Relaxed structures: MnS

In MnS, every Mn atom was replaced by Mg or Cd. Each began in the structure of MnS, and the atoms and the lattice relaxed within its symmetry.

MnS (Cmc21), spin-polarized, relaxed in WC (GPAW):
{"group": "Cmc2_1", "cell": {"a": 3.821, "b": 6.411, "c": 6.341}, "sites": [["Mn", "4a", 0, 0.3302, 0.9913], ["S", "4a", 0, 0.3327, 0.6237]]}

MnS (started in Cmc21), spin-polarized, relaxed in LDA (SIESTA):
{"group": "Pmc2_1", "cell": {"a": 3.723, "b": 6.189, "c": 6.282}, "sites": [["Mn", "2a", 0, 0.3343, 0.9891], ["Mn", "2b", 0.5, 0.1659, 0.4889], ["S", "2a", 0, 0.3273, 0.6261], ["S", "2b", 0.5, 0.1725, 0.1259]]}

CdS (Cmcm), held on the lattice of MnS, relaxed in PBEsol (our DFT code):
{"group": "Cmcm", "cell": {"a": 3.813, "b": 6.411, "c": 6.319}, "sites": [["Cd", "4b", 0, 0.5, 0], ["S", "4c", 0, 0.1656, 0.25]]}

CdS (Cmcm), held on the lattice of MnS, relaxed in LDA (SIESTA):
{"group": "Cmcm", "cell": {"a": 3.723, "b": 6.187, "c": 6.284}, "sites": [["Cd", "4b", 0, 0.5, 0], ["S", "4c", 0, 0.1629, 0.25]]}
